Relaxed structures: CdInAlO4

In strained CdInAlO4, one In atom in 4 was replaced by Sn, Hg or Pb. All runs used one cell of 28 atoms, in which the atoms and the lattice normal to the strained plane relaxed.

CdInAlO4 (R3m), under +1.5% of biaxial strain in the (0001) plane (on the ordered crystal's own axes), relaxed in PBEsol (VASP):
{"group": "R3m", "cell": {"a": 3.37, "c": 26.643}, "sites": [["Al", "3a", 0, 0, 0.784], ["Cd", "3a", 0, 0, 0.2215], ["In", "3a", 0, 0, 0.0097], ["O", "3a", 0, 0, 0.1155], ["O", "3a", 0, 0, 0.3026], ["O", "3a", 0, 0, 0.7137], ["O", "3a", 0, 0, 0.853]]}

Sn substituting for In in CdInAlO4 (R3m), under +1.5% of biaxial strain in the (0001) plane (on the ordered crystal's own axes), 1 in 4, relaxed in PBEsol (VASP):
{"group": "R3m", "cell": {"a": 6.741, "c": 26.799}, "sites": [["Al", "3a", 0, 0, 0.217], ["Al", "9b", 0.1676, 0.3352, 0.5486], ["Cd", "3a", 0, 0, 0.7777], ["Cd", "9b", 0.0024, 0.5012, 0.7785], ["In", "9b", 0.1671, 0.3341, 0.323], ["O", "3a", 0, 0, 0.1492], ["O", "3a", 0, 0, 0.2872], ["O", "3a", 0, 0, 0.6951], ["O", "3a", 0, 0, 0.8833], ["O", "9b", 0.0011, 0.5005, 0.1471], ["O", "9b", 0.013, 0.5065, 0.6964], ["O", "9b", 0.1682, 0.3364, 0.2199], ["O", "9b", 0.1744, 0.3488, 0.6196], ["Sn", "3a", 0, 0, 0.991]]}

Hg substituting for In in CdInAlO4 (R3m), under +1.5% of biaxial strain in the (0001) plane (on the ordered crystal's own axes), 1 in 4, spin-polarized, relaxed in PBEsol (VASP):
{"group": "R3m", "cell": {"a": 6.741, "c": 26.829}, "sites": [["Al", "3a", 0, 0, 0.2157], ["Al", "9b", 0.1674, 0.3348, 0.5491], ["Cd", "3a", 0, 0, 0.7778], ["Cd", "9b", 0.1673, 0.3346, 0.1125], ["Hg", "3a", 0, 0, 0.9928], ["In", "9b", 0.0002, 0.5001, 0.9902], ["O", "3a", 0, 0, 0.1468], ["O", "3a", 0, 0, 0.2851], ["O", "3a", 0, 0, 0.6977], ["O", "3a", 0, 0, 0.8844], ["O", "9b", 0.0009, 0.5005, 0.8832], ["O", "9b", 0.0126, 0.5063, 0.2854], ["O", "9b", 0.1677, 0.3354, 0.4806], ["O", "9b", 0.1762, 0.3524, 0.0322]]}

Pb substituting for In in CdInAlO4 (R3m), under +1.5% of biaxial strain in the (0001) plane (on the ordered crystal's own axes), 1 in 4, spin-polarized, relaxed in PBEsol (VASP):
{"group": "R3m", "cell": {"a": 6.741, "c": 26.955}, "sites": [["Al", "3a", 0, 0, 0.2153], ["Al", "9b", 0.0007, 0.5004, 0.2153], ["Cd", "3a", 0, 0, 0.7772], ["Cd", "9b", 0.1678, 0.3355, 0.113], ["In", "9b", 0.0011, 0.5005, 0.9903], ["O", "3a", 0, 0, 0.1467], ["O", "3a", 0, 0, 0.2852], ["O", "3a", 0, 0, 0.6971], ["O", "3a", 0, 0, 0.886], ["O", "9b", 0.0007, 0.5004, 0.8834], ["O", "9b", 0.0117, 0.5058, 0.2852], ["O", "9b", 0.1689, 0.3377, 0.4807], ["O", "9b", 0.1744, 0.3487, 0.0322], ["Pb", "3a", 0, 0, 0.9917]]}
